Orthorhombic LiNiSiO4 from first principles

The starting structure is Materials Project mp-761324.

VASP relaxed the atoms and the lattice in PBE+U, with PBE PAW potentials (Li_sv, O, Si, Ni_pv), a 520 eV cutoff, Gaussian smearing of 0.05 eV, U = 6.2 eV on Ni d and 6×6×6 k-points along the computed cell's own vectors. r2SCAN was run once at that geometry, with no U, from the same starting spins. The spins are collinear and spin–orbit coupling is left out, so no moment has an orbital part. An atom's moment is the part within a sphere round it, so the atoms' moments needn't add up to the cell's. In a test, such moments on V to Ni lay typically 0.2 to 0.4 μB from measured ordered moments. In a test, a search of spin orders like the one below ended with antiparallel spins for three in four known antiferromagnets, and with parallel ones for seven in eight ferromagnets.

Computing times, on virtual CPUs of a shared Intel Xeon server
Method | k-points | Work | Runs | Total CPU time
PBE+U (VASP) | 6×6×6 | 1 cell of 14 atoms, relaxed | 10 | 4.6 h
r2SCAN (VASP) | 6×6×6 | 1 cell of 14 atoms, fixed geometry | 1 | 19 min
A total includes any relaxation, mostly from another method's geometry, and further runs for band edges, spin states, other properties or references, whose cells and meshes can differ.

The PBE+U formation energy is against the pure elements, each relaxed by the same method but with no U on Ni. It includes the fitted corrections of Wang et al. (2021) that the Materials Project uses: −0.687 eV for each O and −2.541 eV for each Ni. In a test on known compounds, such values lay typically 0.05 eV per atom from measured enthalpies, and over 0.18 in one case of ten. It doesn't show whether the crystal is stable against other compounds.

The crystal is orthorhombic, Imma (No. 74), with a = 5.402 Å, b = 5.676 Å, c = 8.368 Å. These and the sites are of the conventional cell, and the computed one has 14 atoms.

Element | Site | Position | Spin moment in PBE+U (μB) | Spin moment in r2SCAN (μB)
Li | 4e | 0, 1/4, 0.1223 | 0.00 | 0.00
O | 8h | 0, 0.5382, 0.2490 | 0.03 | 0.08
O | 8i | 0.2335, 1/4, 0.5319 | −0.12 | −0.03
Si | 4d | 1/4, 1/4, 3/4 | 0.00 | 0.00
Ni | 4b | 0, 0, 1/2 | 1.22 | 0.90

Net spin moment of the 14-atom cell: PBE+U gives 2.00 μB, r2SCAN gives 2.00 μB
Formation energy: PBE+U gives −2.253 eV/atom
Volume: PBE+U gives 9.17 Å³ per atom

In PBE+U the state given has parallel spins, and a gap at the computed k-points. Its spins started with sizes of 1 μB on Ni. The crystal was first relaxed from a start with parallel spins, and two other patterns of signs were then tried at that geometry. The first state is the one given. The nearest other had antiparallel spins that cancel, and lay 10 meV per atom of Ni above it. An order that wasn't tried may lie lower. The relaxation kept the symmetry of the atoms and their starting spins. Any distortions of under 0.02 Å were then averaged out.